Relaxed structures: RbKPdBr4

In RbKPdBr4, one Rb atom in 8 was replaced by Na or Ba. All runs used one cell of 56 atoms, in which the atoms and the lattice relaxed.

RbKPdBr4 (Pmmm), relaxed in r2SCAN+D3(BJ) (our DFT code):
{"group": "Pmmm", "cell": {"a": 4.335, "b": 7.356, "c": 7.568}, "sites": [["Br", "4v", 0.5, 0.2379, 0.2719], ["K", "1g", 0, 0.5, 0.5], ["Pd", "1d", 0.5, 0, 0.5], ["Rb", "1a", 0, 0, 0]]}

RbKPdBr4 (Pmmm), relaxed in AM05 (SIESTA):
{"group": "Pmmm", "cell": {"a": 4.535, "b": 7.436, "c": 7.644}, "sites": [["Br", "4v", 0.5, 0.2351, 0.274], ["K", "1g", 0, 0.5, 0.5], ["Pd", "1d", 0.5, 0, 0.5], ["Rb", "1a", 0, 0, 0]]}

Na substituting for Rb in RbKPdBr4 (Pmmm), 1 in 8, relaxed in r2SCAN (our DFT code):
{"group": "Immm", "cell": {"a": 14.888, "b": 15.162, "c": 17.525}, "sites": [["Br", "16o", 0.1161, 0.1302, 0.1157], ["Br", "16o", 0.1176, 0.3595, 0.1242], ["Br", "16o", 0.1177, 0.136, 0.3733], ["Br", "16o", 0.1178, 0.3637, 0.374], ["K", "8k", 0.25, 0.25, 0.25], ["K", "8n", 0.2482, 0.2508, 0.5], ["Na", "2a", 0, 0, 0], ["Pd", "8l", 0, 0.2452, 0.1196], ["Pd", "8l", 0, 0.2499, 0.3736], ["Rb", "2b", 0, 0.5, 0.5], ["Rb", "2c", 0, 0, 0.5], ["Rb", "2d", 0, 0.5, 0], ["Rb", "4i", 0, 0, 0.2461], ["Rb", "4j", 0, 0.5, 0.2479]]}

Na substituting for Rb in RbKPdBr4 (Pmmm), 1 in 8, relaxed in PBEsol (our DFT code):
{"group": "Immm", "cell": {"a": 14.67, "b": 14.918, "c": 17.498}, "sites": [["Br", "16o", 0.1165, 0.1298, 0.1153], ["Br", "16o", 0.118, 0.3603, 0.1242], ["Br", "16o", 0.118, 0.1352, 0.3732], ["Br", "16o", 0.1181, 0.3642, 0.3739], ["K", "8k", 0.25, 0.25, 0.25], ["K", "8n", 0.2481, 0.2504, 0.5], ["Na", "2a", 0, 0, 0], ["Pd", "8l", 0, 0.2454, 0.1195], ["Pd", "8l", 0, 0.2498, 0.3735], ["Rb", "2b", 0, 0.5, 0.5], ["Rb", "2c", 0, 0, 0.5], ["Rb", "2d", 0, 0.5, 0], ["Rb", "4i", 0, 0, 0.2456], ["Rb", "4j", 0, 0.5, 0.248]]}

Na substituting for Rb in RbKPdBr4 (Pmmm), 1 in 8, relaxed in r2SCAN+D3(BJ) (our DFT code):
{"group": "Immm", "cell": {"a": 14.723, "b": 14.988, "c": 17.238}, "sites": [["Br", "16o", 0.1173, 0.1293, 0.1158], ["Br", "16o", 0.1189, 0.3609, 0.1242], ["Br", "16o", 0.1189, 0.1348, 0.3733], ["Br", "16o", 0.119, 0.3649, 0.374], ["K", "8k", 0.25, 0.25, 0.25], ["K", "8n", 0.248, 0.2504, 0.5], ["Na", "2a", 0, 0, 0], ["Pd", "8l", 0, 0.2455, 0.1197], ["Pd", "8l", 0, 0.2499, 0.3736], ["Rb", "2b", 0, 0.5, 0.5], ["Rb", "2c", 0, 0, 0.5], ["Rb", "2d", 0, 0.5, 0], ["Rb", "4i", 0, 0, 0.2463], ["Rb", "4j", 0, 0.5, 0.2478]]}

Na substituting for Rb in RbKPdBr4 (Pmmm), 1 in 8, relaxed in HSE06 (VASP):
{"group": "Immm", "cell": {"a": 15.013, "b": 15.278, "c": 17.885}, "sites": [["Br", "16o", 0.1146, 0.1311, 0.1155], ["Br", "16o", 0.116, 0.3578, 0.1243], ["Br", "16o", 0.1161, 0.1372, 0.3731], ["Br", "16o", 0.1161, 0.3624, 0.3739], ["K", "8k", 0.25, 0.25, 0.25], ["K", "8n", 0.2487, 0.2513, 0.5], ["Na", "2a", 0, 0, 0], ["Pd", "8l", 0, 0.2448, 0.1198], ["Pd", "8l", 0, 0.2498, 0.3735], ["Rb", "2b", 0, 0.5, 0.5], ["Rb", "2c", 0, 0, 0.5], ["Rb", "2d", 0, 0.5, 0], ["Rb", "4i", 0, 0, 0.2458], ["Rb", "4j", 0, 0.5, 0.248]]}

Na substituting for Rb in RbKPdBr4 (Pmmm), 1 in 8, relaxed in AM05 (SIESTA):
{"group": "Immm", "cell": {"a": 14.885, "b": 15.149, "c": 18.012}, "sites": [["Br", "16o", 0.116, 0.1304, 0.1154], ["Br", "16o", 0.1175, 0.3597, 0.1244], ["Br", "16o", 0.1175, 0.1358, 0.3731], ["Br", "16o", 0.1176, 0.3636, 0.374], ["K", "8k", 0.25, 0.25, 0.25], ["K", "8n", 0.2486, 0.2506, 0.5], ["Na", "2a", 0, 0, 0], ["Pd", "8l", 0, 0.2455, 0.1198], ["Pd", "8l", 0, 0.2497, 0.3735], ["Rb", "2b", 0, 0.5, 0.5], ["Rb", "2c", 0, 0, 0.5], ["Rb", "2d", 0, 0.5, 0], ["Rb", "4i", 0, 0, 0.2455], ["Rb", "4j", 0, 0.5, 0.2483]]}

Ba substituting for Rb in RbKPdBr4 (Pmmm), 1 in 8, relaxed in r2SCAN (our DFT code):
{"group": "Immm", "cell": {"a": 14.863, "b": 15.138, "c": 17.623}, "sites": [["Ba", "2a", 0, 0, 0], ["Br", "16o", 0.1183, 0.3595, 0.1236], ["Br", "16o", 0.1186, 0.1286, 0.1172], ["Br", "16o", 0.1186, 0.3645, 0.3737], ["Br", "16o", 0.1186, 0.1355, 0.3731], ["K", "8k", 0.25, 0.25, 0.25], ["K", "8n", 0.2447, 0.2487, 0.5], ["Pd", "8l", 0, 0.2447, 0.1194], ["Pd", "8l", 0, 0.25, 0.3733], ["Rb", "2b", 0, 0.5, 0.5], ["Rb", "2c", 0, 0, 0.5], ["Rb", "2d", 0, 0.5, 0], ["Rb", "4i", 0, 0, 0.2517], ["Rb", "4j", 0, 0.5, 0.2478]]}

Ba substituting for Rb in RbKPdBr4 (Pmmm), 1 in 8, relaxed in PBEsol (our DFT code):
{"group": "Immm", "cell": {"a": 14.628, "b": 14.864, "c": 17.609}, "sites": [["Ba", "2a", 0, 0, 0], ["Br", "16o", 0.1187, 0.3598, 0.1231], ["Br", "16o", 0.119, 0.1276, 0.1163], ["Br", "16o", 0.119, 0.3653, 0.3733], ["Br", "16o", 0.1191, 0.1345, 0.3728], ["K", "8k", 0.25, 0.25, 0.25], ["K", "8n", 0.2438, 0.2486, 0.5], ["Pd", "8l", 0, 0.2442, 0.1184], ["Pd", "8l", 0, 0.2499, 0.3729], ["Rb", "2b", 0, 0.5, 0.5], ["Rb", "2c", 0, 0, 0.5], ["Rb", "2d", 0, 0.5, 0], ["Rb", "4i", 0, 0, 0.251], ["Rb", "4j", 0, 0.5, 0.2474]]}

Ba substituting for Rb in RbKPdBr4 (Pmmm), 1 in 8, relaxed in r2SCAN+D3(BJ) (our DFT code):
{"group": "Immm", "cell": {"a": 14.699, "b": 14.978, "c": 17.339}, "sites": [["Ba", "2a", 0, 0, 0], ["Br", "16o", 0.1195, 0.3613, 0.1237], ["Br", "16o", 0.1198, 0.3655, 0.3738], ["Br", "16o", 0.1199, 0.1344, 0.3732], ["Br", "16o", 0.1199, 0.1285, 0.1183], ["K", "8k", 0.25, 0.25, 0.25], ["K", "8n", 0.245, 0.2486, 0.5], ["Pd", "8l", 0, 0.2455, 0.12], ["Pd", "8l", 0, 0.25, 0.3734], ["Rb", "2b", 0, 0.5, 0.5], ["Rb", "2c", 0, 0, 0.5], ["Rb", "2d", 0, 0.5, 0], ["Rb", "4i", 0, 0, 0.2517], ["Rb", "4j", 0, 0.5, 0.2479]]}

Ba substituting for Rb in RbKPdBr4 (Pmmm), 1 in 8, relaxed in HSE06 (VASP):
{"group": "Immm", "cell": {"a": 14.984, "b": 15.237, "c": 17.973}, "sites": [["Ba", "2a", 0, 0, 0], ["Br", "16o", 0.1167, 0.1285, 0.1155], ["Br", "16o", 0.1167, 0.3574, 0.1237], ["Br", "16o", 0.117, 0.3631, 0.3736], ["Br", "16o", 0.117, 0.1365, 0.3727], ["K", "8k", 0.25, 0.25, 0.25], ["K", "8n", 0.2443, 0.2483, 0.5], ["Pd", "8l", 0, 0.2437, 0.119], ["Pd", "8l", 0, 0.2499, 0.373], ["Rb", "2b", 0, 0.5, 0.5], ["Rb", "2c", 0, 0, 0.5], ["Rb", "2d", 0, 0.5, 0], ["Rb", "4i", 0, 0, 0.2514], ["Rb", "4j", 0, 0.5, 0.2477]]}

Ba substituting for Rb in RbKPdBr4 (Pmmm), 1 in 8, relaxed in AM05 (SIESTA):
{"group": "Immm", "cell": {"a": 14.847, "b": 15.082, "c": 18.103}, "sites": [["Ba", "2a", 0, 0, 0], ["Br", "16o", 0.1182, 0.3588, 0.1233], ["Br", "16o", 0.1182, 0.1273, 0.1151], ["Br", "16o", 0.1185, 0.3645, 0.3734], ["Br", "16o", 0.1185, 0.1348, 0.3725], ["K", "8k", 0.25, 0.25, 0.25], ["K", "8n", 0.2438, 0.2483, 0.5], ["Pd", "8l", 0, 0.2437, 0.1181], ["Pd", "8l", 0, 0.2497, 0.3728], ["Rb", "2b", 0, 0.5, 0.5], ["Rb", "2c", 0, 0, 0.5], ["Rb", "2d", 0, 0.5, 0], ["Rb", "4i", 0, 0, 0.2504], ["Rb", "4j", 0, 0.5, 0.2478]]}
